Relaxed structures: Ca2Pd3AgSb4

One point defect at a time was put into Ca2Pd3AgSb4: Ca vacancy; Ca-on-Pd antisite (5-fold site); Sb vacancy (site 1 of 3). The perfect cell has 30 atoms. Its lattice was held, and the atoms relaxed.

Ca2Pd3AgSb4 (P-4m2), relaxed in r2SCAN:
{"group": "P-4m2", "cell": {"a": 4.521, "c": 11.297}, "sites": [["Ag", "1b", 0.5, 0.5, 0], ["Ca", "2g", 0, 0.5, 0.7611], ["Pd", "1a", 0, 0, 0], ["Pd", "2g", 0, 0.5, 0.3693], ["Sb", "1c", 0.5, 0.5, 0.5], ["Sb", "1d", 0, 0, 0.5], ["Sb", "2g", 0, 0.5, 0.1396]]}

Ca2Pd3AgSb4 (P-4m2), relaxed in PBEsol:
{"group": "P-4m2", "cell": {"a": 4.484, "c": 11.199}, "sites": [["Ag", "1b", 0.5, 0.5, 0], ["Ca", "2g", 0, 0.5, 0.7617], ["Pd", "1a", 0, 0, 0], ["Pd", "2g", 0, 0.5, 0.368], ["Sb", "1c", 0.5, 0.5, 0.5], ["Sb", "1d", 0, 0, 0.5], ["Sb", "2g", 0, 0.5, 0.1384]]}

A neutral Ca vacancy in Ca2Pd3AgSb4 (P-4m2), 30-atom cell, relaxed in r2SCAN:
29
Lattice="4.5211 4.5211 0 -9.0422 4.5211 0 0 0 11.2974" pbc="T T T"
Ag -2.244 2.25 0.018
Ag 2.244 2.271 0.018
Pd -4.521 4.521 0.029
Ag -2.261 6.782 0.016
Sb -6.822 4.538 1.59
Sb -2.221 4.504 1.59
Sb 2.261 4.521 1.575
Ca -4.507 2.262 2.681
Ca -4.535 6.781 2.681
Pd -6.718 4.421 4.192
Pd 2.261 4.521 4.171
Pd -2.324 4.621 4.192
Sb -2.248 2.28 5.578
Sb -0.003 4.526 5.605
Sb -6.794 6.762 5.578
Sb -4.518 9.037 5.605
Sb -4.521 4.521 5.71
Sb -2.261 6.782 5.755
Pd -4.459 2.235 7.135
Pd 0 2.261 7.1
Pd -4.583 6.808 7.135
Ca -6.806 4.531 8.609
Ca -2.236 4.511 8.609
Ca 2.261 4.521 8.585
Sb -4.518 2.285 9.733
Sb 0 2.261 9.719
Sb -4.524 6.757 9.733
Pd 0.03 4.565 11.266
Pd -4.551 8.998 11.266

A neutral Ca vacancy in Ca2Pd3AgSb4 (P-4m2), 30-atom cell, relaxed in PBEsol:
29
Lattice="4.4839 4.4839 0 -8.9679 4.4839 0 0 0 11.1987" pbc="T T T"
Ag -2.237 2.224 0.007
Ag 2.237 2.26 0.007
Pd -4.484 4.484 0.036
Ag -2.242 6.726 0.026
Sb -6.779 4.514 1.561
Sb -2.189 4.454 1.561
Sb 2.242 4.484 1.556
Ca -4.479 2.254 2.654
Ca -4.488 6.714 2.654
Pd -6.662 4.386 4.14
Pd 2.242 4.484 4.126
Pd -2.306 4.582 4.14
Sb -2.229 2.262 5.53
Sb -6.738 6.706 5.53
Sb -0.003 4.488 5.556
Sb -4.481 8.964 5.556
Sb -4.484 4.484 5.661
Sb -2.242 6.726 5.705
Pd -4.423 2.215 7.085
Pd 0 2.242 7.055
Pd -4.545 6.753 7.085
Ca -6.752 4.495 8.539
Ca -2.216 4.473 8.539
Ca 2.242 4.484 8.512
Sb 0 2.242 9.651
Sb -4.489 2.272 9.659
Sb -4.479 6.696 9.659
Pd 0.032 4.527 11.163
Pd -4.516 8.925 11.163

A neutral Ca-on-Pd antisite (5-fold site) in Ca2Pd3AgSb4 (P-4m2), 30-atom cell, relaxed in r2SCAN:
30
Lattice="4.5211 4.5211 0 -9.0422 4.5211 0 0 0 11.2974" pbc="T T T"
Ag -2.352 2.398 0.089
Pd -0.109 4.615 0.097
Ag -6.69 6.644 0.089
Pd -4.412 8.948 0.097
Sb 2.261 4.521 1.376
Sb -6.704 4.447 1.637
Sb -2.338 4.595 1.637
Ca 0 2.261 2.499
Ca -4.531 6.805 2.635
Ca 0.01 6.758 2.635
Pd 2.261 4.521 3.912
Pd -6.568 4.324 4.218
Pd -2.474 4.719 4.218
Sb -2.419 2.267 5.307
Sb -0.014 4.662 5.284
Sb -6.623 6.775 5.307
Sb -4.507 8.901 5.284
Sb -4.521 4.521 5.904
Sb -2.261 6.782 5.878
Ca 0 2.261 7.055
Pd 0.179 6.573 7.194
Pd -4.7 6.991 7.194
Ca -6.683 4.435 8.78
Ca -2.359 4.607 8.78
Ca 2.261 4.521 9.084
Sb -4.514 6.789 9.748
Sb -0.007 6.775 9.748
Sb 0 2.261 9.941
Pd -4.521 4.521 11.246
Ag -2.261 6.782 11.29

A neutral Ca-on-Pd antisite (5-fold site) in Ca2Pd3AgSb4 (P-4m2), 30-atom cell, relaxed in PBEsol:
30
Lattice="4.4839 4.4839 0 -8.9679 4.4839 0 0 0 11.1987" pbc="T T T"
Ag -2.36 2.392 0.087
Pd -0.127 4.591 0.089
Ag -6.608 6.576 0.087
Pd -4.357 8.861 0.089
Sb 2.242 4.484 1.327
Sb -6.64 4.402 1.623
Sb -2.328 4.565 1.623
Ca 0 2.242 2.463
Ca 0.012 6.7 2.629
Ca -4.496 6.751 2.629
Pd 2.242 4.484 3.845
Pd -6.509 4.288 4.179
Pd -2.459 4.679 4.179
Sb -0.012 4.582 5.231
Sb -4.472 8.87 5.231
Sb -2.36 2.244 5.254
Sb -6.608 6.724 5.254
Sb -2.242 6.726 5.844
Sb -4.484 4.484 5.875
Ca 0 2.242 7.058
Pd 0.198 6.493 7.118
Pd -4.682 6.958 7.118
Ca -6.632 4.403 8.697
Ca -2.336 4.565 8.697
Ca 2.242 4.484 8.993
Sb -4.47 6.729 9.652
Sb -0.014 6.723 9.652
Sb 0 2.242 9.922
Pd -4.484 4.484 11.147
Ag -2.242 6.726 11.187

A neutral Sb vacancy (site 1 of 3) in Ca2Pd3AgSb4 (P-4m2), 30-atom cell, relaxed in r2SCAN:
{"group": "C222", "cell": {"a": 6.394, "b": 19.181, "c": 11.297}, "sites": [["Ag", "2b", 0, 0.5, 0], ["Ag", "4g", 0, 0.1675, 0], ["Ca", "4k", 0.25, 0.25, 0.7573], ["Ca", "8l", 0.2477, 0.0826, 0.2454], ["Pd", "2a", 0, 0, 0], ["Pd", "4g", 0, 0.3327, 0], ["Pd", "4k", 0.25, 0.25, 0.3759], ["Pd", "8l", 0.2377, 0.0835, 0.6315], ["Sb", "2d", 0, 0, 0.5], ["Sb", "4h", 0, 0.1683, 0.5], ["Sb", "4h", 0, 0.3427, 0.5], ["Sb", "4k", 0.25, 0.25, 0.1429], ["Sb", "8l", 0.2486, 0.4167, 0.8598]]}

A neutral Sb vacancy (site 1 of 3) in Ca2Pd3AgSb4 (P-4m2), 30-atom cell, relaxed in PBEsol:
{"group": "C222", "cell": {"a": 6.341, "b": 19.024, "c": 11.199}, "sites": [["Ag", "2b", 0, 0.5, 0], ["Ag", "4g", 0, 0.1675, 0], ["Ca", "4k", 0.25, 0.25, 0.7577], ["Ca", "8l", 0.2479, 0.0825, 0.2442], ["Pd", "2a", 0, 0, 0], ["Pd", "4g", 0, 0.3326, 0], ["Pd", "4k", 0.25, 0.25, 0.3745], ["Pd", "8l", 0.2395, 0.0829, 0.6322], ["Sb", "2d", 0, 0, 0.5], ["Sb", "4h", 0, 0.168, 0.5], ["Sb", "4h", 0, 0.3425, 0.5], ["Sb", "4k", 0.25, 0.25, 0.1418], ["Sb", "8l", 0.2485, 0.4165, 0.861]]}
